Monoclinic ZrV3O8 from first principles

ZrV3O8 was derived from TiO2 (C2/m) by replacing 25% of the Ti by Zr in an ordered pattern, then replacing Ti by V.

Method
The geometry is from r2SCAN (VASP, 520 eV cutoff) under symmetry constraints. Single-point runs followed with the hybrid HSE06 (VASP). Values from PBEsol (VASP) follow a separate relaxation.

Computing times, on virtual CPUs of a shared Intel Xeon server
Method | k-points | One run
r2SCAN (VASP) | 9×9×5 | 6 min on 16 CPUs
PBEsol (VASP) | 9×9×5 | 4.9 min on 8 CPUs
HSE06 (VASP) | 5×5×3 | 2.6 h on 16 CPUs
One run is the wall time to compute the 12-atom cell from scratch, at fixed geometry with those k-points, plus any analysis of its bands, orbitals and charges, which differs between methods.

The spins were started parallel, and another order may lie lower.

Properties
Band gap (eV): r2SCAN gives 0.26, HSE06 gives 1.99, PBEsol gives 0.00
Formation energy (eV/atom): r2SCAN gives −2.889, PBEsol gives −2.670
Spin moment per atom (μB): r2SCAN gives 0.25, HSE06 gives 0.25, PBEsol gives 0.25
Volume per atom (Å³): r2SCAN gives 12.22, PBEsol gives 12.03

The r2SCAN gap is so narrow that the bands may be crossed or inverted. PBEsol+DMFT in the program w2dynamics has no result, as it moved more charge than its fixed density allows.

Stability
At 0 K, the machine-learned potential MACE-MPA-0 finds no imaginary vibration at the zone centre.

Structure
The crystal is monoclinic (Cm). Its primitive cell in POSCAR format:
ZrV3O8
1.0
6.249 -1.889 -0.019
6.249 1.889 -0.019
-1.9767 0 6.2154
O Zr V
8 1 3
Direct
0.0509 0.0509 0.862
0.9335 0.9335 0.1196
0.1264 0.1264 0.5341
0.8665 0.8665 0.4915
0.267 0.267 0.1437
0.7396 0.7396 0.8508
0.3554 0.3554 0.7853
0.6528 0.6528 0.2293
0.1003 0.1003 0.2091
0.8977 0.8977 0.7755
0.2026 0.2026 0.7955
0.8073 0.8073 0.2036